Relaxed structures: CuAuAg4

In CuAuAg4, every Au atom was replaced by Zn, Pd, Cd or Pt. Each began in the structure of CuAuAg4, and the atoms and the lattice relaxed within its symmetry.

CuAuAg4 (C2/m), relaxed in r2SCAN+SOC (our DFT code):
{"group": "C2/m", "cell": {"a": 4.991, "b": 8.518, "c": 4.967, "beta": 111.38}, "sites": [["Ag", "4g", 0, 0.3324, 0], ["Ag", "4h", 0, 0.1632, 0.5], ["Au", "2d", 0, 0.5, 0.5], ["Cu", "2a", 0, 0, 0]]}

CuAuAg4 (C2/m), relaxed in LDA (SIESTA):
{"group": "C2/m", "cell": {"a": 4.883, "b": 8.367, "c": 4.862, "beta": 110.85}, "sites": [["Ag", "4g", 0, 0.3322, 0], ["Ag", "4h", 0, 0.1633, 0.5], ["Au", "2d", 0, 0.5, 0.5], ["Cu", "2a", 0, 0, 0]]}

ZnCuAg4 (C2/m), relaxed in PBEsol (our DFT code):
{"group": "C2/m", "cell": {"a": 4.721, "b": 8.6, "c": 4.718, "beta": 106.12}, "sites": [["Ag", "4g", 0, 0.3386, 0], ["Ag", "4h", 0, 0.1603, 0.5], ["Cu", "2a", 0, 0, 0], ["Zn", "2d", 0, 0.5, 0.5]]}

ZnCuAg4 (C2/m), relaxed in r2SCAN+SOC (our DFT code):
{"group": "C2/m", "cell": {"a": 4.757, "b": 8.701, "c": 4.753, "beta": 106.0}, "sites": [["Ag", "4g", 0, 0.339, 0], ["Ag", "4h", 0, 0.1599, 0.5], ["Cu", "2a", 0, 0, 0], ["Zn", "2d", 0, 0.5, 0.5]]}

ZnCuAg4 (C2/m), relaxed in HSE06 (our DFT code):
{"group": "C2/m", "cell": {"a": 4.825, "b": 8.752, "c": 4.848, "beta": 107.49}, "sites": [["Ag", "4g", 0, 0.3384, 0], ["Ag", "4h", 0, 0.1607, 0.5], ["Cu", "2a", 0, 0, 0], ["Zn", "2d", 0, 0.5, 0.5]]}

ZnCuAg4 (C2/m), relaxed in HISS (our DFT code):
{"group": "C2/m", "cell": {"a": 4.824, "b": 8.743, "c": 4.847, "beta": 107.51}, "sites": [["Ag", "4g", 0, 0.3385, 0], ["Ag", "4h", 0, 0.1609, 0.5], ["Cu", "2a", 0, 0, 0], ["Zn", "2d", 0, 0.5, 0.5]]}

CuPdAg4 (C2/m), relaxed in PBEsol (our DFT code):
{"group": "C2/m", "cell": {"a": 4.83, "b": 8.434, "c": 4.809, "beta": 108.99}, "sites": [["Ag", "4g", 0, 0.3347, 0], ["Ag", "4h", 0, 0.1633, 0.5], ["Cu", "2a", 0, 0, 0], ["Pd", "2d", 0, 0.5, 0.5]]}

CuPdAg4 (C2/m), relaxed in r2SCAN+SOC (our DFT code):
{"group": "C2/m", "cell": {"a": 4.883, "b": 8.522, "c": 4.856, "beta": 109.12}, "sites": [["Ag", "4g", 0, 0.3348, 0], ["Ag", "4h", 0, 0.163, 0.5], ["Cu", "2a", 0, 0, 0], ["Pd", "2d", 0, 0.5, 0.5]]}

CuPdAg4 (C2/m), relaxed in HSE06 (our DFT code):
{"group": "C2/m", "cell": {"a": 4.938, "b": 8.606, "c": 4.912, "beta": 110.12}, "sites": [["Ag", "4g", 0, 0.3353, 0], ["Ag", "4h", 0, 0.1635, 0.5], ["Cu", "2a", 0, 0, 0], ["Pd", "2d", 0, 0.5, 0.5]]}

CuPdAg4 (C2/m), relaxed in HISS (our DFT code):
{"group": "C2/m", "cell": {"a": 4.949, "b": 8.596, "c": 4.921, "beta": 110.36}, "sites": [["Ag", "4g", 0, 0.3351, 0], ["Ag", "4h", 0, 0.1636, 0.5], ["Cu", "2a", 0, 0, 0], ["Pd", "2d", 0, 0.5, 0.5]]}

CdCuAg4 (C2/m), relaxed in PBEsol (our DFT code):
{"group": "C2/m", "cell": {"a": 4.924, "b": 8.557, "c": 4.904, "beta": 109.13}, "sites": [["Ag", "4g", 0, 0.3316, 0], ["Ag", "4h", 0, 0.1625, 0.5], ["Cd", "2d", 0, 0.5, 0.5], ["Cu", "2a", 0, 0, 0]]}

CdCuAg4 (C2/m), relaxed in r2SCAN+SOC (our DFT code):
{"group": "C2/m", "cell": {"a": 4.98, "b": 8.645, "c": 4.954, "beta": 109.29}, "sites": [["Ag", "4g", 0, 0.3315, 0], ["Ag", "4h", 0, 0.1622, 0.5], ["Cd", "2d", 0, 0.5, 0.5], ["Cu", "2a", 0, 0, 0]]}

CdCuAg4 (C2/m), relaxed in HSE06 (our DFT code):
{"group": "C2/m", "cell": {"a": 5.01, "b": 8.73, "c": 5.031, "beta": 109.65}, "sites": [["Ag", "4g", 0, 0.332, 0], ["Ag", "4h", 0, 0.163, 0.5], ["Cd", "2d", 0, 0.5, 0.5], ["Cu", "2a", 0, 0, 0]]}

CdCuAg4 (C2/m), relaxed in HISS (our DFT code):
{"group": "C2/m", "cell": {"a": 5.008, "b": 8.725, "c": 5.032, "beta": 109.7}, "sites": [["Ag", "4g", 0, 0.3323, 0], ["Ag", "4h", 0, 0.1631, 0.5], ["Cd", "2d", 0, 0.5, 0.5], ["Cu", "2a", 0, 0, 0]]}

CuPtAg4 (C2/m), relaxed in PBEsol (our DFT code):
{"group": "C2/m", "cell": {"a": 4.855, "b": 8.443, "c": 4.833, "beta": 109.99}, "sites": [["Ag", "4g", 0, 0.3349, 0], ["Ag", "4h", 0, 0.1637, 0.5], ["Cu", "2a", 0, 0, 0], ["Pt", "2d", 0, 0.5, 0.5]]}

CuPtAg4 (C2/m), relaxed in r2SCAN+SOC (our DFT code):
{"group": "C2/m", "cell": {"a": 4.909, "b": 8.528, "c": 4.88, "beta": 110.35}, "sites": [["Ag", "4g", 0, 0.3353, 0], ["Ag", "4h", 0, 0.1635, 0.5], ["Cu", "2a", 0, 0, 0], ["Pt", "2d", 0, 0.5, 0.5]]}

CuPtAg4 (C2/m), relaxed in HSE06 (our DFT code):
{"group": "C2/m", "cell": {"a": 4.928, "b": 8.64, "c": 4.902, "beta": 110.35}, "sites": [["Ag", "4g", 0, 0.3362, 0], ["Ag", "4h", 0, 0.1639, 0.5], ["Cu", "2a", 0, 0, 0], ["Pt", "2d", 0, 0.5, 0.5]]}

CuPtAg4 (C2/m), relaxed in HISS (our DFT code):
{"group": "C2/m", "cell": {"a": 4.932, "b": 8.634, "c": 4.905, "beta": 110.43}, "sites": [["Ag", "4g", 0, 0.3363, 0], ["Ag", "4h", 0, 0.164, 0.5], ["Cu", "2a", 0, 0, 0], ["Pt", "2d", 0, 0.5, 0.5]]}

CuPtAg4 (C2/m), relaxed in LDA (SIESTA):
{"group": "C2/m", "cell": {"a": 4.806, "b": 8.362, "c": 4.788, "beta": 109.87}, "sites": [["Ag", "4g", 0, 0.3349, 0], ["Ag", "4h", 0, 0.1635, 0.5], ["Cu", "2a", 0, 0, 0], ["Pt", "2d", 0, 0.5, 0.5]]}
